Relaxed structures: BiSbSeTe2

Shear strain was applied to BiSbSeTe2 between [100] and [001]. The strain is the decrease of the right angle between them, in hundredths of a radian. Indices refer to the conventional cell of the ordered crystal (P1). Only the atoms relaxed in the strained cells.

BiSbSeTe2 (P1), relaxed in r2SCAN+D3(BJ) (VASP):
10
Lattice="4.2579 0.0001 -0.0002 0.0004 -1.653 -7.1761 0.0002 10.489 -0.0581" pbc="T T T"
Bi 2.129 0.489 -6.34
Te 0 2.558 -5.569
Se 2.129 5.791 -5.298
Bi 0 7.616 -4.403
Se 2.129 9.629 -3.673
Sb 0 1.327 -2.923
Te 2.129 3.199 -2.102
Te 0 6.275 -1.532
Sb 2.129 8.166 -0.695
Te 0 10.445 -0.106

BiSbSeTe2 (P1), +2.25% shear strain between [100] and [001], relaxed in r2SCAN+D3(BJ) (VASP):
10
Lattice="4.258 0.0492 -0.0006 -0.0181 -1.6527 -7.1765 0.1151 10.4898 -0.0587" pbc="T T T"
Bi 2.097 0.513 -6.342
Te 4.209 2.605 -5.571
Se 2.258 5.82 -5.299
Bi 0.119 7.618 -4.402
Se 2.234 9.654 -3.673
Sb 4.245 1.371 -2.926
Te 2.102 3.218 -2.104
Te 0.137 6.281 -1.531
Sb 2.257 8.196 -0.695
Te 4.371 10.496 -0.107

BiSbSeTe2 (P1), +2.25% shear strain between [100] and [001], relaxed in PBE+D3(BJ) (VASP) (doubtful: it relaxed to a cell whose proportions differ from the given one's by over 8%):
10
Lattice="4.2532 0.0482 0.0007 -0.0198 -1.6525 -7.1418 0.1163 10.1748 0.0138" pbc="T T T"
Bi 2.099 0.544 -6.322
Te 4.212 2.621 -5.541
Se 2.246 5.5 -5.196
Bi 0.11 7.275 -4.294
Se 2.236 9.329 -3.533
Sb 4.251 1.301 -2.897
Te 2.115 3.199 -2.109
Te 0.123 5.976 -1.456
Sb 2.245 7.945 -0.666
Te 4.364 10.188 -0.037

BiSbSeTe2 (P1), +4.5% shear strain between [100] and [001], relaxed in r2SCAN+D3(BJ) (VASP):
10
Lattice="4.258 0.0983 -0.0008 -0.0367 -1.6527 -7.1765 0.2302 10.4898 -0.0587" pbc="T T T"
Bi 2.061 0.537 -6.349
Te 4.156 2.646 -5.574
Se 2.39 5.855 -5.297
Bi 0.239 7.619 -4.396
Se 2.341 9.678 -3.671
Sb 4.226 1.402 -2.93
Te 2.07 3.225 -2.111
Te 0.278 6.296 -1.524
Sb 2.39 8.237 -0.694
Te 4.483 10.547 -0.105

BiSbSeTe2 (P1), +4.5% shear strain between [100] and [001], relaxed in PBE+D3(BJ) (VASP) (doubtful: it relaxed to a cell whose proportions differ from the given one's by over 8%):
10
Lattice="4.2532 0.0959 0.0007 -0.0384 -1.6525 -7.1418 0.2312 10.1748 0.0138" pbc="T T T"
Bi 2.066 0.562 -6.329
Te 4.167 2.657 -5.544
Se 2.371 5.538 -5.193
Bi 0.228 7.279 -4.287
Se 2.346 9.352 -3.532
Sb 4.243 1.332 -2.902
Te 2.096 3.206 -2.116
Te 0.251 5.991 -1.448
Sb 2.367 7.984 -0.664
Te 4.473 10.238 -0.036

BiSbSeTe2 (P1), +6.75% shear strain between [100] and [001], relaxed in r2SCAN+D3(BJ) (VASP):
10
Lattice="4.258 0.1475 -0.0011 -0.0552 -1.6527 -7.1765 0.3452 10.4898 -0.0587" pbc="T T T"
Bi 2.025 0.561 -6.36
Te 4.103 2.682 -5.577
Se 2.525 5.896 -5.294
Bi 0.359 7.622 -4.387
Se 2.447 9.702 -3.669
Sb 4.199 1.423 -2.937
Te 2.03 3.223 -2.122
Te 0.427 6.319 -1.512
Sb 2.527 8.285 -0.692
Te 4.599 10.6 -0.102

BiSbSeTe2 (P1), +6.75% shear strain between [100] and [001], relaxed in PBE+D3(BJ) (VASP) (doubtful: it relaxed to a cell whose proportions differ from the given one's by over 8%):
10
Lattice="4.2532 0.1436 0.0008 -0.0569 -1.6525 -7.1418 0.3462 10.1748 0.0138" pbc="T T T"
Bi 2.033 0.577 -6.34
Te 4.118 2.686 -5.55
Se 2.501 5.584 -5.188
Bi 0.344 7.287 -4.277
Se 2.455 9.375 -3.53
Sb 4.222 1.353 -2.911
Te 2.065 3.201 -2.129
Te 0.392 6.018 -1.432
Sb 2.497 8.032 -0.66
Te 4.587 10.289 -0.033
